Crystal record: Rh5Co7 (P3m1)

The starting structure is that of Co (P6_3/mmc), with 5/12 of the Co replaced by Rh in one ordered arrangement.

The geometry is from PBEsol (our DFT code, 420 eV cutoff) under symmetry constraints. Single-point runs followed with TM (VASP). Values from the machine-learned potential PET-OMat-S follow a separate relaxation.

Computing times, on virtual CPUs of a shared AMD EPYC server
Method | k-points | One run
PBEsol (our DFT code) | 13×13×1 | 80 s on 1 CPU
TM (VASP) | 13×13×1 | not given
r2SCAN (VASP) | 13×13×1 | not given
HSE06 (our DFT code) | 12×12×1 | 95 s on 12 CPUs
HISS (our DFT code) | 12×12×1 | 77 s on 12 CPUs
PET-OMat-S | n/a | under 1 s on 1 CPU
One run is the wall time to compute the 12-atom cell from scratch, at fixed geometry with those k-points, plus any analysis of its bands, orbitals and charges, which differs between methods.

TM is Tao and Mo's meta-GGA, which comes from an expansion of the density matrix. The density of states is a broadened average over interpolated bands, and can be 20% or more from the value at the Fermi level itself. Bulk Rh5Co7 was computed with parallel spins. At its relaxed geometry under PBEsol, the lower of two antiparallel starts ends within 15 meV per magnetic atom, so the true order is left open. The k-mesh alone can make changes of about 3% in the density of states, so its trend here is hardly resolved. A review of the runs doubts the density of states from HSE06 (our DFT code) and HISS (our DFT code), as the run may have ended in a false, metastable or unconverged electronic or spin state.

The crystal is trigonal (P3m1). Its primitive cell in extended XYZ format, in Å:
12
Lattice="2.5975 0 0 -1.2988 2.2495 0 0 0 24.6101" pbc="T T T"
Co 1.299 0.75 1.056
Co 1.299 0.75 5.22
Co 0 0 7.139
Co 1.299 0.75 9.05
Co 0 0 15.42
Co 0 0 19.595
Co 1.299 0.75 21.487
Rh 0 0 3.133
Rh 0 0 11.116
Rh 1.299 0.75 13.367
Rh 1.299 0.75 17.492
Rh 0 0 23.585

Method | Formation energy (eV/atom) | Bulk modulus (GPa) | Density of states within 0.4 eV of E_F (states/eV per atom) | Shear modulus (GPa)
PBEsol | 0.074 | 246 | 1.22 | 120
PET-OMat-S | 0.046 | 165 | n/a | 106
TM | n/a | n/a | 1.10 | n/a

The hybrid HISS in our DFT code disagrees on the density of states within 0.4 eV of E_F, giving 0.43 states/eV per atom. The hybrid HSE06 in our DFT code disagrees on the density of states within 0.4 eV of E_F, giving 0.45 states/eV per atom.

At 0 K, PET-OMat-S finds no imaginary vibration at the zone centre. In PBEsol it is unstable against its elements.